Crystal record: Mg3Ti3In2 (Amm2)

The starting structure is a calculated one from the Open Quantum Materials Database.

How was it computed?
We optimised the atoms and lattice with plane-wave PBEsol in our DFT code, keeping the symmetry. We then ran r2SCAN (VASP) on the result. For comparison we relaxed it with the hybrid HSE06 (our DFT code) and the machine-learned potential PET-OMat-S.

Computing times, on virtual CPUs of a shared AMD EPYC server
Method | k-points | One run
PBEsol (our DFT code) | 8×7×7 | 66 s on 1 CPU
r2SCAN (VASP) | 8×7×7 | not given
HSE06 (our DFT code) | 7×6×6 | 80 s on 6 CPUs
PET-OMat-S | n/a | under 1 s on 1 CPU
One run is the wall time to compute the 8-atom cell from scratch, at fixed geometry with those k-points, plus any analysis of its bands, orbitals and charges, which differs between methods.

HSE06 tends to make a metal's bands too wide and its moments too large, so a GGA is often nearer to measurement. The density of states is a broadened average over interpolated bands, and can be 20% or more from the value at the Fermi level itself.

What does the calculation predict?
Formation energy (eV/atom): PBEsol gives −0.056, HSE06 gives −0.032, PET-OMat-S gives −0.024
Volume per atom (Å³): PBEsol gives 19.09, HSE06 gives 19.52, PET-OMat-S gives 19.90
Bulk modulus (GPa): PET-OMat-S gives 62
Density of states at E_F (states/eV per atom): PBEsol gives 0.76, HSE06 gives 0.48, r2SCAN gives 0.68

It has no band gap in PBEsol, and the states at the Fermi level are mainly Ti d. It has none in HSE06 either.

What is known of its stability?
At 0 K, PET-OMat-S finds no imaginary vibration in a supercell of 64 atoms.

Where are the atoms?
The crystal is orthorhombic (Amm2). Its primitive cell in extended XYZ format, in Å:
8
Lattice="4.7355 0 0 0 3.0544 5.28 0 -3.0544 5.28" pbc="T T T"
Mg 0 0 0.033
Mg 2.368 1.509 6.121
Mg 2.368 -1.509 6.121
Ti 2.368 0 3.349
Ti 0 1.393 2.77
Ti 0 -1.393 2.77
In 0 0 5.339
In 2.368 0 8.682